Relaxed structures from a DFT study of Bi on Ga's site in GaAs (F-43m)

They can include metastable forms and reference structures, such as a clean host or a free molecule. Learned potentials proposed many of the starting structures, and made any amorphous part.

A periodic cell (As27BiGa26, charge -4), relaxed in DD-RSH-CAM:
54
Lattice="-8.502 0 8.502 0 8.502 8.502 -8.502 8.502 0" pbc="T T T"
Ga -2.86 0.176 2.85
Ga -5.635 2.852 2.793
As -4.223 4.299 4.228
As -7.054 7.12 4.164
As -9.844 10.002 4.201
Ga -2.786 2.856 5.641
Ga -8.467 8.508 5.599
Ga -5.66 5.741 5.652
Ga -14.298 8.472 5.828
As -7.031 4.239 7.042
As -9.895 7.099 7.031
As -4.166 7.124 7.041
As -7.034 9.923 7.039
As -12.741 9.956 7.038
As -9.891 12.762 7.057
Ga -8.44 5.684 8.446
Ga -11.324 8.529 8.453
Ga -5.592 8.51 8.471
Ga -14.169 11.276 8.538
Ga -8.451 11.351 8.462
Ga -11.188 14.31 8.529
Bi -9.193 16.118 9.169
As -15.722 9.836 9.684
As -4.198 10.011 9.842
As -12.737 12.737 9.806
As -9.879 4.288 9.882
As -12.762 7.119 9.873
As -7.025 7.101 9.901
As -9.882 9.926 9.892
As -7.039 12.754 9.895
As -11.058 14.941 10.986
Ga -14.223 8.637 11.219
Ga -16.881 11.329 11.22
Ga -8.547 14.316 11.156
Ga -11.302 5.73 11.302
Ga -8.445 8.529 11.333
Ga -11.308 11.389 11.308
Ga -14.046 14.205 11.323
As -12.701 9.91 12.703
As -9.793 12.747 12.72
As -15.548 12.777 12.695
As -9.871 7.117 12.763
As -7.023 9.944 12.756
As -12.885 15.711 12.893
Ga -11.316 14.2 14.046
Ga -14.112 11.359 14.112
Ga -11.213 8.638 14.22
Ga -8.513 11.296 14.157
Ga -16.91 14.186 14.189
As -12.688 12.773 15.545
As -9.672 9.847 15.707
As -15.714 15.667 15.72
Ga -11.211 11.329 16.877
Ga -14.179 14.182 16.907

A periodic cell (As27BiGa26, charge -3, net moment 1 μB), relaxed in DD-RSH-CAM:
54
Lattice="-8.502 0 8.502 0 8.502 8.502 -8.502 8.502 0" pbc="T T T"
Ga -5.667 2.899 2.789
Ga -8.514 5.814 2.754
Ga -2.92 0.182 2.927
As -4.234 4.307 4.232
As -7.047 7.148 4.205
As -9.865 10.018 4.229
Ga -8.487 8.527 5.626
Ga -5.695 0.051 5.706
Ga -2.793 2.891 5.66
Ga -5.672 5.722 5.664
As -9.903 7.101 7.046
As -4.211 7.143 7.044
As -7.05 4.243 7.062
As -7.056 9.944 7.058
As -12.737 9.98 7.061
As -9.889 12.804 7.064
Ga -11.223 2.816 8.415
Ga -8.461 5.685 8.463
Ga -2.739 5.823 8.501
Ga -11.326 8.535 8.461
Ga -5.626 8.527 8.488
Ga -8.476 11.37 8.47
Ga -14.207 11.282 8.557
Bi -8.965 15.953 8.944
As -15.737 9.816 9.718
As -12.745 12.737 9.805
As -9.897 4.291 9.9
As -12.763 7.128 9.878
As -7.044 7.102 9.908
As -9.897 9.944 9.896
As -4.232 10.014 9.875
As -7.07 12.808 9.88
As -10.887 14.981 10.887
Ga -8.404 2.822 11.223
Ga -14.219 8.632 11.233
Ga -11.317 5.739 11.311
Ga -8.465 8.536 11.325
Ga -11.319 11.4 11.317
Ga -14.084 14.169 11.301
As -12.707 9.918 12.708
As -7.054 9.973 12.737
As -15.552 12.747 12.686
As -9.883 7.126 12.76
As -9.795 12.711 12.757
As -12.824 15.635 12.836
Ga -14.121 11.35 14.121
Ga -16.918 14.177 14.136
Ga -11.29 14.159 14.086
Ga -11.241 8.625 14.216
Ga -8.526 11.274 14.223
As -15.547 15.619 15.538
As -12.683 12.742 15.556
As -9.722 9.806 15.74
Ga -14.137 14.18 16.909

A periodic cell (As27BiGa26, charge -1, net moment 1 μB), relaxed in DD-RSH-CAM:
54
Lattice="-8.502 0 8.502 0 8.502 8.502 -8.502 8.502 0" pbc="T T T"
Ga -5.698 8.454 2.803
Ga -0.089 2.917 2.875
As -4.272 4.274 4.231
As -9.968 9.911 4.238
As -7.13 7.085 4.254
Ga -2.852 2.855 5.649
Ga -5.687 5.694 5.655
Ga -0.02 5.71 5.692
Ga -8.529 8.511 5.667
As -7.116 4.261 7.038
As -12.763 9.912 7.038
As -9.935 7.074 7.07
As -4.255 7.101 7.071
As -7.101 9.928 7.076
As -9.932 12.778 7.079
Ga -5.625 2.919 8.412
Ga -8.512 5.66 8.493
Ga -2.815 5.714 8.489
Ga -11.336 8.51 8.478
Ga -5.684 8.499 8.492
Ga -8.512 11.355 8.493
Bi -16.383 8.525 9.101
As -9.968 4.261 9.889
As -12.748 7.081 9.876
As -7.094 7.074 9.912
As -9.928 9.928 9.905
As -4.278 9.936 9.904
As -12.697 12.794 9.875
As -7.108 12.805 9.896
As -10.012 15.563 10.012
As -14.969 10.673 10.536
Ga -11.348 5.692 11.319
Ga -8.514 8.499 11.323
Ga -2.919 8.493 11.348
Ga -11.38 11.312 11.335
Ga -5.701 11.367 11.306
Ga -14.202 14.106 11.309
Ga -8.561 14.145 11.369
As -7.102 9.937 12.73
As -12.776 15.53 12.726
As -9.934 7.101 12.754
As -12.721 9.842 12.781
As -9.934 12.688 12.773
As -15.637 12.791 12.813
Ga -5.65 8.495 14.082
Ga -14.171 11.308 14.124
Ga -11.279 8.536 14.23
Ga -8.555 11.266 14.213
Ga -11.344 14.132 14.161
As -15.477 15.55 15.486
As -12.729 12.683 15.568
As -9.797 9.796 15.712
Ga -14.13 14.136 16.946
Ga -11.296 11.264 16.953
